Crystal record: TmFe12C6 (R-3m)

The starting structure is that of SmCo12B6 (R-3m), with Sm replaced by Tm, Co replaced by Fe, and B replaced by C.

VASP relaxed the atoms and the lattice in PBE, with PBE PAW potentials (C, Fe_pv, Tm_3), a 520 eV cutoff, Gaussian smearing of 0.1 eV and 5×5×5 k-points along the computed cell's own vectors. The spins are collinear and spin–orbit coupling is left out, so no moment has an orbital part. An atom's moment is the part within a sphere round it, so the atoms' moments needn't add up to the cell's. In a test, such moments on V to Ni lay typically 0.2 to 0.4 μB from measured ordered moments. In a test, a search of spin orders like the one below ended with antiparallel spins for three in four known antiferromagnets, and with parallel ones for seven in eight ferromagnets.

Computing times, on virtual CPUs of a shared server
Method | k-points | Work | Runs | Total CPU time
PBE (VASP) | 5×5×5 | 1 cell of 19 atoms, relaxed | 7 | 9.2 h
A total includes any relaxation, mostly from another method's geometry, and further runs for band edges, spin states, other properties or references, whose cells and meshes can differ.

The 4f electrons of Tm are frozen in the core, as in Tm³⁺, so no computed moment includes theirs. By Hund's rules the free ion has 7 μB, from spin and orbit together, and a crystal's field can lower that. The PBE formation energy is against the pure elements, each relaxed by the same method, and has no fitted corrections. In a test on known compounds, such values lay typically 0.05 eV per atom from measured enthalpies, and over 0.18 in one case of ten. It doesn't show whether the crystal is stable against other compounds.

The crystal is trigonal (R-3m). Its 19-atom cell in extended XYZ format, in Å:
19
Lattice="4.5665 2.6365 2.4715 -4.5665 2.6365 2.4715 0 -5.2729 2.4715" pbc="T T T"
C -2.005 -1.158 4.628
C 2.005 -1.158 4.628
C 0 2.315 4.628
C 2.005 1.158 2.787
C -2.005 1.158 2.787
C 0 -2.315 2.787
Fe 1.665 2.883 3.707
Fe -3.329 0 3.707
Fe 1.665 -2.883 3.707
Fe 3.329 0 3.707
Fe -1.665 2.883 3.707
Fe -1.665 -2.883 3.707
Fe 1.221 0.705 4.703
Fe -1.221 0.705 4.703
Fe 0 -1.41 4.703
Fe -1.221 -0.705 2.711
Fe 1.221 -0.705 2.711
Fe 0 1.41 2.711
Tm 0 0 0

Spin moments in μB, without the 4f electrons of Tm, in the same order of atoms:
PBE: 0.00 0.00 0.00 0.00 0.00 0.00 0.00 0.00 0.00 0.00 0.00 0.00 0.70 0.70 0.70 −0.70 −0.70 −0.69 0.00

Property | Method and value
Net spin moment of the 19-atom cell, without the 4f electrons of Tm | PBE gives 0.00 μB
Formation energy | PBE gives 0.011 eV/atom
Volume | PBE gives 9.40 Å³ per atom

In PBE the state given has antiparallel spins that cancel, and no gap or one of under 0.1 eV. Its spins started with sizes of 3 μB on Fe. The crystal was first relaxed from a start with parallel spins, and two other patterns of signs were then tried at that geometry. The lower lay 1 meV per atom of Fe below the first state, so it was relaxed in its turn and is the one given. The first had no atom with a moment of 0.1 μB or more, with a net moment of 0.00 μB for this cell. So small a difference leaves the true order open. The relaxation kept the symmetry of the atoms and their starting spins. Any distortions of under 0.02 Å were then averaged out.